Crystal record: MgIn7 (Fm-3m)

The starting structure is a calculated one from the Alexandria database (agm003264674).

We optimised the atoms and lattice with plane-wave r2SCAN in VASP, keeping the symmetry. We then ran the hybrid HSE06 (VASP) on the result. For comparison we relaxed it with PBEsol (VASP) and the machine-learned potential SevenNet-l3i5.

Computing times, on virtual CPUs of a shared Intel Xeon server
Method | k-points | One run
r2SCAN (VASP) | 7×7×7 | not given
r2SCAN (GPAW) | 7×7×7 | 9.5 min on 6 CPUs
PBEsol (VASP) | 7×7×7 | not given
LAK (VASP) | 7×7×7 | not given
HSE06 (VASP) | 6×6×6 | not given
HSE12s (VASP) | 6×6×6 | not given
SevenNet-l3i5 | n/a | under 1 s on 1 CPU
One run is the wall time to compute the 8-atom cell from scratch, at fixed geometry with those k-points, plus any analysis of its bands, orbitals and charges, which differs between methods. HSE06 (VASP) takes its exact exchange from every second k-point along each axis.

HSE06 tends to make a metal's bands too wide and its moments too large, so a GGA is often nearer to measurement. The density of states is a broadened average over interpolated bands, and can be 20% or more from the value at the Fermi level itself.

data_MgIn7
_symmetry_space_group_name_H-M 'Fm-3m'
_symmetry_Int_Tables_number 225
_cell_length_a 9.315
_cell_length_b 9.315
_cell_length_c 9.315
_cell_angle_alpha 90
_cell_angle_beta 90
_cell_angle_gamma 90
loop_
_atom_site_label
_atom_site_fract_x
_atom_site_fract_y
_atom_site_fract_z
Mg1 0 0 0
In1 0 0 0.5
In2 0 0.25 0.25

Property | r2SCAN | HSE06 | PBEsol | SevenNet-l3i5
Formation energy (eV/atom) | −0.030 | n/a | −0.033 | −0.014
Volume per atom (Å³) | 25.26 | n/a | 24.71 | 26.73
Density of states at E_F (states/eV per atom) | 0.31 | 0.46 | 0.33 | n/a

It has no band gap in r2SCAN, and the states at the Fermi level are mainly In p and In s. It has none in HSE06 or HSE12s either. With 9×9×9 k-points in place of 7×7×7, r2SCAN gives a density of states at E_F of 0.36 states/eV per atom. r2SCAN-L in the program VASP has no result, as it failed a test of convergence.

At 0 K, SevenNet-l3i5 finds almost no stiffness against one strain.